Crystal record: LuCu2Ni2In (P-4m2)

LuCu2Ni2In was derived from YNi4In (F-43m) by making a 2 + 2 superlattice of Ni and Cu (001) planes, then replacing Y by Lu.

VASP relaxed the cell in r2SCAN, with PBE PAW potentials (Ni, Cu, In_d, Lu), a 500 eV cutoff, Gaussian smearing of 0.1 eV. A copy was also relaxed with the machine-learned potential PET-OMat-S.

Computing times, on virtual CPUs of a shared AMD EPYC server
Method | k-points | One run
r2SCAN (VASP) | 7×7×5 | not given
r2SCAN (GPAW) | 7×7×5 | 8.4 min on 8 CPUs
mBEEF (VASP) | 7×7×5 | not given
PET-OMat-S | n/a | under 1 s on 1 CPU
One run is the wall time to compute the 12-atom cell from scratch, at fixed geometry with those k-points, plus any analysis of its bands, orbitals and charges, which differs between methods.

The properties listed below are for a state with no moment on Ni. The density of states is a broadened average over interpolated bands, and can be 20% or more from the value at the Fermi level itself.

Formation energy (eV/atom): r2SCAN gives −0.338, PET-OMat-S gives −0.337
Volume per atom (Å³): r2SCAN gives 14.44, PET-OMat-S gives 14.72
Bulk modulus (GPa): PET-OMat-S gives 119
Density of states within 0.4 eV of E_F (states/eV per atom): r2SCAN gives 0.60

It has no band gap in r2SCAN.

At 0 K, PET-OMat-S finds no imaginary vibration in a supercell of 48 atoms.

data_LuCu2Ni2In
_symmetry_space_group_name_H-M 'P-4m2'
_symmetry_Int_Tables_number 115
_cell_length_a 4.97
_cell_length_b 4.97
_cell_length_c 7.016
_cell_angle_alpha 90
_cell_angle_beta 90
_cell_angle_gamma 90
loop_
_atom_site_label
_atom_site_fract_x
_atom_site_fract_y
_atom_site_fract_z
Cu1 0 0.2511 0.3736
Ni1 0.2533 0.5 0.1231
Lu1 0 0 0
Lu2 0.5 0.5 0.5
In1 0.5 0 0.2406